Relaxed structures: ZrMn4Al8

The amount of Ga in ZrMn4Al8 was varied, by putting it in place of one Al atom (14-fold site) in cells of 26 and 13 atoms. In each cell the atoms and the lattice relaxed.

ZrMn4Al8 (I4/mmm), relaxed in r2SCAN (VASP):
{"group": "I4/mmm", "cell": {"a": 8.639, "c": 4.84}, "sites": [["Al", "8i", 0, 0.3411, 0], ["Al", "8j", 0, 0.2139, 0.5], ["Mn", "8f", 0.25, 0.25, 0.25], ["Zr", "2a", 0, 0, 0]]}

ZrMn4Al8 (I4/mmm), relaxed in PBEsol (GPAW):
{"group": "I4/mmm", "cell": {"a": 8.624, "c": 4.863}, "sites": [["Al", "8i", 0, 0.339, 0], ["Al", "8j", 0, 0.2141, 0.5], ["Mn", "8f", 0.25, 0.25, 0.25], ["Zr", "2a", 0, 0, 0]]}

Ga substituting for Al (14-fold site) in ZrMn4Al8 (I4/mmm), 6.25% Ga, relaxed in r2SCAN (VASP):
26
Lattice="-4.3138 -4.3202 -2.4224 4.3138 -4.3202 -2.4224 -4.3138 -4.3196 7.2662" pbc="T T T"
Mn 2.154 -6.472 -3.62
Al -1.854 -8.638 -2.425
Al -0.002 -6.796 -2.423
Zr -4.312 -4.32 -2.422
Ga -1.406 -4.32 -2.422
Al 1.346 -4.32 -2.422
Mn -2.152 -6.485 -1.198
Mn 2.156 -6.477 -1.218
Al -2.946 -8.64 -0.001
Zr -0.001 -8.64 -0.001
Al -4.313 -6.157 -0.002
Al 0.012 -5.7 0.013
Al -2.459 -4.318 0.002
Al 0.01 -2.938 0.013
Mn -6.463 -6.48 1.221
Mn -2.149 -6.48 1.2
Al -4.304 -10.022 2.409
Al -1.854 -8.642 2.424
Al -4.301 -7.26 2.409
Al 0 -6.803 2.423
Al -1.37 -4.32 2.422
Mn -6.466 -6.475 3.619
Mn -2.158 -6.483 3.639
Al -4.315 -6.164 4.845
Al -2.459 -4.322 4.842
Mn -2.16 -6.488 6.042

Ga substituting for Al (14-fold site) in ZrMn4Al8 (I4/mmm), 6.25% Ga, relaxed in PBEsol (GPAW):
26
Lattice="-4.3081 -4.3134 -2.4341 4.3081 -4.3134 -2.4341 -4.3081 -4.3126 7.3009" pbc="T T T"
Mn 2.152 -6.463 -3.64
Al -1.852 -8.624 -2.436
Al -0.001 -6.783 -2.435
Ga -1.429 -4.313 -2.434
Al 1.368 -4.313 -2.434
Mn -2.149 -6.474 -1.204
Mn 2.154 -6.467 -1.223
Al -2.923 -8.626 -0.001
Zr -0.002 -8.626 -0.001
Al -4.307 -6.15 -0.002
Al 0.012 -5.708 0.01
Al -2.457 -4.311 0.007
Al 0.01 -2.916 0.011
Zr 0 0 0
Mn -6.455 -6.47 1.224
Mn -2.146 -6.469 1.208
Al -4.298 -10.023 2.422
Al -1.852 -8.628 2.435
Al -4.296 -7.231 2.422
Al 0.001 -6.789 2.434
Al -1.386 -4.313 2.433
Mn -6.457 -6.465 3.637
Mn -2.154 -6.472 3.656
Al -4.309 -6.156 4.868
Al -2.457 -4.315 4.86
Mn -2.157 -6.477 6.073

Ga substituting for Al (14-fold site) in ZrMn4Al8 (I4/mmm), 12.5% Ga, relaxed in r2SCAN (VASP):
13
Lattice="0 0 -4.8495 -4.3067 -4.3204 2.4248 -4.3067 4.3204 -2.4248" pbc="T T T"
Mn -2.149 2.152 -6.04
Al -4.308 2.488 -4.85
Mn -2.149 2.152 -3.659
Al -4.284 -1.389 -2.425
Al -6.749 0 -2.425
Al -1.861 0 -2.425
Al -4.284 1.389 -2.425
Mn -2.149 -2.152 -1.19
Al -4.308 -2.488 0
Ga -5.708 0 0
Al -2.968 0 0
Zr 0 0 0
Mn -2.149 -2.152 1.19

Ga substituting for Al (14-fold site) in ZrMn4Al8 (I4/mmm), 12.5% Ga, relaxed in PBEsol (GPAW):
13
Lattice="0 0 -4.8743 -4.3009 -4.3123 2.4372 -4.3009 4.3123 -2.4372" pbc="T T T"
Mn -2.145 2.149 -6.075
Al -4.301 2.479 -4.874
Mn -2.145 2.149 -3.674
Al -4.279 -1.402 -2.437
Al -6.744 0 -2.437
Al -1.858 0 -2.437
Al -4.279 1.402 -2.437
Mn -2.145 -2.149 -1.2
Al -4.301 -2.479 0
Ga -5.725 0 0
Al -2.939 0 0
Zr -0.002 0 0
Mn -2.145 -2.149 1.2
